Relaxed structures: Ga2AsSb

A uniaxial stress strained Ga2AsSb along [100]. Positive strain is tensile. Indices refer to the conventional cell of the ordered crystal (Pmc21). The atoms and the rest of the lattice relaxed, so that the only stress is the imposed one.

Ga2AsSb (Pmc21), -2% uniaxial strain along [100], relaxed in PBE (VASP):
{"group": "Pmc2_1", "cell": {"a": 4.138, "b": 7.344, "c": 6.967}, "sites": [["As", "2a", 0, 0.3403, 0.3734], ["Ga", "2a", 0, 0.3472, 0.0131], ["Ga", "2b", 0.5, 0.1806, 0.4884], ["Sb", "2b", 0.5, 0.1676, 0.8731]]}

Ga2AsSb (Pmc21), -1% uniaxial strain along [100], relaxed in PBE (VASP):
{"group": "Pmc2_1", "cell": {"a": 4.181, "b": 7.323, "c": 6.959}, "sites": [["As", "2a", 0, 0.3388, 0.3736], ["Ga", "2a", 0, 0.3474, 0.0127], ["Ga", "2b", 0.5, 0.1804, 0.4881], ["Sb", "2b", 0.5, 0.1691, 0.8735]]}

Ga2AsSb (Pmc21), +1% uniaxial strain along [100], relaxed in PBE (VASP):
{"group": "Pmc2_1", "cell": {"a": 4.265, "b": 7.279, "c": 6.941}, "sites": [["As", "2a", 0, 0.3361, 0.3741], ["Ga", "2a", 0, 0.3475, 0.0121], ["Ga", "2b", 0.5, 0.1802, 0.4875], ["Sb", "2b", 0.5, 0.172, 0.8743]]}

Ga2AsSb (Pmc21), +2% uniaxial strain along [100], relaxed in PBE (VASP):
{"group": "Pmc2_1", "cell": {"a": 4.307, "b": 7.256, "c": 6.931}, "sites": [["As", "2a", 0, 0.3347, 0.3743], ["Ga", "2a", 0, 0.3476, 0.0118], ["Ga", "2b", 0.5, 0.18, 0.4872], ["Sb", "2b", 0.5, 0.1736, 0.8747]]}

Ga2AsSb (Pmc21), +2% uniaxial strain along [100], other dimensions held, relaxed in PBE (VASP):
{"group": "Pmc2_1", "cell": {"a": 4.307, "b": 7.301, "c": 6.95}, "sites": [["As", "2a", 0, 0.3355, 0.3743], ["Ga", "2a", 0, 0.3476, 0.0116], ["Ga", "2b", 0.5, 0.1801, 0.4873], ["Sb", "2b", 0.5, 0.1728, 0.8748]]}
